Relaxed structures: Cs4Ag2PAs

Biaxial strain was applied to Cs4Ag2PAs in the (100) plane. Positive strain is tensile. Indices refer to the conventional cell of the ordered crystal (Amm2). The atoms and the rest of the lattice relaxed, so that the only stress is the imposed one.

Cs4Ag2PAs (Amm2), -1.6% biaxial strain in the (100) plane, relaxed in HSE06 (VASP):
{"group": "Amm2", "cell": {"a": 6.608, "b": 10.931, "c": 8.007}, "sites": [["Ag", "4c", 0.2573, 0, 0.6555], ["As", "2a", 0, 0, 0.4185], ["Cs", "4d", 0, 0.1698, 0.0047], ["Cs", "4e", 0.5, 0.1717, 0.2916], ["P", "2b", 0.5, 0, 0.8859]]}

Cs4Ag2PAs (Amm2), -1.6% biaxial strain in the (100) plane, relaxed in PBEsol (GPAW):
{"group": "Amm2", "cell": {"a": 6.384, "b": 10.753, "c": 7.848}, "sites": [["Ag", "4c", 0.2572, 0, 0.6556], ["As", "2a", 0, 0, 0.4123], ["Cs", "4d", 0, 0.1702, 0.0033], ["Cs", "4e", 0.5, 0.1721, 0.2932], ["P", "2b", 0.5, 0, 0.8916]]}

Cs4Ag2PAs (Amm2), -1.6% biaxial strain in the (100) plane, relaxed in r2SCAN (VASP):
{"group": "Amm2", "cell": {"a": 6.538, "b": 10.932, "c": 7.956}, "sites": [["Ag", "4c", 0.258, 0, 0.6554], ["As", "2a", 0, 0, 0.4169], ["Cs", "4d", 0, 0.1698, 0.0031], ["Cs", "4e", 0.5, 0.1718, 0.2932], ["P", "2b", 0.5, 0, 0.8877]]}

Cs4Ag2PAs (Amm2), -0.8% biaxial strain in the (100) plane, relaxed in HSE06 (VASP):
{"group": "Amm2", "cell": {"a": 6.557, "b": 11.019, "c": 8.072}, "sites": [["Ag", "4c", 0.257, 0, 0.3445], ["As", "2a", 0, 0, 0.5816], ["Cs", "4d", 0, 0.1694, 0.9958], ["Cs", "4e", 0.5, 0.1713, 0.7078], ["P", "2b", 0.5, 0, 0.1143]]}

Cs4Ag2PAs (Amm2), -0.8% biaxial strain in the (100) plane, relaxed in PBEsol (GPAW):
{"group": "Amm2", "cell": {"a": 6.333, "b": 10.841, "c": 7.912}, "sites": [["Ag", "4c", 0.2566, 0, 0.3443], ["As", "2a", 0, 0, 0.5878], ["Cs", "4d", 0, 0.1698, 0.9969], ["Cs", "4e", 0.5, 0.1717, 0.7064], ["P", "2b", 0.5, 0, 0.1088]]}

Cs4Ag2PAs (Amm2), -0.8% biaxial strain in the (100) plane, relaxed in r2SCAN (VASP):
{"group": "Amm2", "cell": {"a": 6.485, "b": 11.02, "c": 8.02}, "sites": [["Ag", "4c", 0.2576, 0, 0.6555], ["As", "2a", 0, 0, 0.4167], ["Cs", "4d", 0, 0.1694, 0.0028], ["Cs", "4e", 0.5, 0.1713, 0.2936], ["P", "2b", 0.5, 0, 0.8875]]}

Cs4Ag2PAs (Amm2), +0.8% biaxial strain in the (100) plane, relaxed in HSE06 (VASP):
{"group": "Amm2", "cell": {"a": 6.452, "b": 11.197, "c": 8.202}, "sites": [["Ag", "4c", 0.2562, 0, 0.3443], ["As", "2a", 0, 0, 0.5818], ["Cs", "4d", 0, 0.1683, 0.9969], ["Cs", "4e", 0.5, 0.1703, 0.7063], ["P", "2b", 0.5, 0, 0.1149]]}

Cs4Ag2PAs (Amm2), +0.8% biaxial strain in the (100) plane, relaxed in PBEsol (GPAW):
{"group": "Amm2", "cell": {"a": 6.24, "b": 11.016, "c": 8.039}, "sites": [["Ag", "4c", 0.2554, 0, 0.3441], ["As", "2a", 0, 0, 0.5876], ["Cs", "4d", 0, 0.1688, 0.9976], ["Cs", "4e", 0.5, 0.1708, 0.7054], ["P", "2b", 0.5, 0, 0.11]]}

Cs4Ag2PAs (Amm2), +0.8% biaxial strain in the (100) plane, relaxed in r2SCAN (VASP):
{"group": "Amm2", "cell": {"a": 6.385, "b": 11.198, "c": 8.15}, "sites": [["Ag", "4c", 0.2565, 0, 0.3443], ["As", "2a", 0, 0, 0.5834], ["Cs", "4d", 0, 0.1685, 0.998], ["Cs", "4e", 0.5, 0.1704, 0.7054], ["P", "2b", 0.5, 0, 0.1133]]}

Cs4Ag2PAs (Amm2), +1.6% biaxial strain in the (100) plane, relaxed in HSE06 (VASP):
{"group": "Amm2", "cell": {"a": 6.404, "b": 11.286, "c": 8.267}, "sites": [["Ag", "4c", 0.2558, 0, 0.3443], ["As", "2a", 0, 0, 0.5818], ["Cs", "4d", 0, 0.1677, 0.9976], ["Cs", "4e", 0.5, 0.1697, 0.7055], ["P", "2b", 0.5, 0, 0.1154]]}

Cs4Ag2PAs (Amm2), +1.6% biaxial strain in the (100) plane, relaxed in PBEsol (GPAW):
{"group": "Amm2", "cell": {"a": 6.197, "b": 11.103, "c": 8.103}, "sites": [["Ag", "4c", 0.2549, 0, 0.344], ["As", "2a", 0, 0, 0.5874], ["Cs", "4d", 0, 0.1682, 0.9981], ["Cs", "4e", 0.5, 0.1703, 0.7048], ["P", "2b", 0.5, 0, 0.1106]]}

Cs4Ag2PAs (Amm2), +1.6% biaxial strain in the (100) plane, relaxed in r2SCAN (VASP):
{"group": "Amm2", "cell": {"a": 6.339, "b": 11.287, "c": 8.214}, "sites": [["Ag", "4c", 0.256, 0, 0.6558], ["As", "2a", 0, 0, 0.4167], ["Cs", "4d", 0, 0.1679, 0.0015], ["Cs", "4e", 0.5, 0.1699, 0.2953], ["P", "2b", 0.5, 0, 0.8861]]}

Cs4Ag2PAs (Amm2), +1.6% biaxial strain in the (100) plane, other dimensions held, relaxed in HSE06 (VASP):
{"group": "Amm2", "cell": {"a": 6.503, "b": 11.286, "c": 8.267}, "sites": [["Ag", "4c", 0.2565, 0, 0.3443], ["As", "2a", 0, 0, 0.5793], ["Cs", "4d", 0, 0.1679, 0.998], ["Cs", "4e", 0.5, 0.1698, 0.7053], ["P", "2b", 0.5, 0, 0.1173]]}

Cs4Ag2PAs (Amm2), +1.6% biaxial strain in the (100) plane, other dimensions held, relaxed in PBEsol (GPAW):
{"group": "Amm2", "cell": {"a": 6.285, "b": 11.103, "c": 8.103}, "sites": [["Ag", "4c", 0.2558, 0, 0.3441], ["As", "2a", 0, 0, 0.5851], ["Cs", "4d", 0, 0.1682, 0.9986], ["Cs", "4e", 0.5, 0.1702, 0.7046], ["P", "2b", 0.5, 0, 0.1123]]}

Cs4Ag2PAs (Amm2), +1.6% biaxial strain in the (100) plane, other dimensions held, relaxed in r2SCAN (VASP):
{"group": "Amm2", "cell": {"a": 6.434, "b": 11.287, "c": 8.214}, "sites": [["Ag", "4c", 0.2569, 0, 0.6557], ["As", "2a", 0, 0, 0.4191], ["Cs", "4d", 0, 0.1679, 0.001], ["Cs", "4e", 0.5, 0.1699, 0.2957], ["P", "2b", 0.5, 0, 0.8844]]}
